Relaxed structures: Ba2RuTaO6

Biaxial strain was applied to Ba2RuTaO6 in the (001) plane. Positive strain is tensile. The atoms and the rest of the lattice relaxed, so that the only stress is the imposed one.

Ba2RuTaO6 (P4/mmm), +1.2% biaxial strain in the (001) plane, spin-polarized, relaxed in PBEsol (VASP):
{"group": "P4/mmm", "cell": {"a": 4.103, "c": 7.998}, "sites": [["Ba", "2g", 0, 0, 0.269], ["O", "2e", 0, 0.5, 0.5], ["O", "2f", 0, 0.5, 0], ["O", "2h", 0.5, 0.5, 0.244], ["Ru", "1d", 0.5, 0.5, 0.5], ["Ta", "1c", 0.5, 0.5, 0]]}

Ba2RuTaO6 (P4/mmm), +2.4% biaxial strain in the (001) plane, spin-polarized, relaxed in PBEsol (VASP):
{"group": "P4/mmm", "cell": {"a": 4.152, "c": 7.955}, "sites": [["Ba", "2g", 0, 0, 0.2688], ["O", "2e", 0, 0.5, 0.5], ["O", "2f", 0, 0.5, 0], ["O", "2h", 0.5, 0.5, 0.2442], ["Ru", "1d", 0.5, 0.5, 0.5], ["Ta", "1c", 0.5, 0.5, 0]]}

Ba2RuTaO6 (P4/mmm), +3.6% biaxial strain in the (001) plane, spin-polarized, relaxed in PBEsol (VASP):
{"group": "P4/mmm", "cell": {"a": 4.201, "c": 7.915}, "sites": [["Ba", "2g", 0, 0, 0.2686], ["O", "2e", 0, 0.5, 0.5], ["O", "2f", 0, 0.5, 0], ["O", "2h", 0.5, 0.5, 0.2444], ["Ru", "1d", 0.5, 0.5, 0.5], ["Ta", "1c", 0.5, 0.5, 0]]}

Ba2RuTaO6 (P4/mmm), +3.6% biaxial strain in the (001) plane, other dimensions held, spin-polarized, relaxed in PBEsol (VASP):
{"group": "P4/mmm", "cell": {"a": 4.201, "c": 8.045}, "sites": [["Ba", "2g", 0, 0, 0.2698], ["O", "2e", 0, 0.5, 0.5], ["O", "2f", 0, 0.5, 0], ["O", "2h", 0.5, 0.5, 0.2429], ["Ru", "1d", 0.5, 0.5, 0.5], ["Ta", "1c", 0.5, 0.5, 0]]}
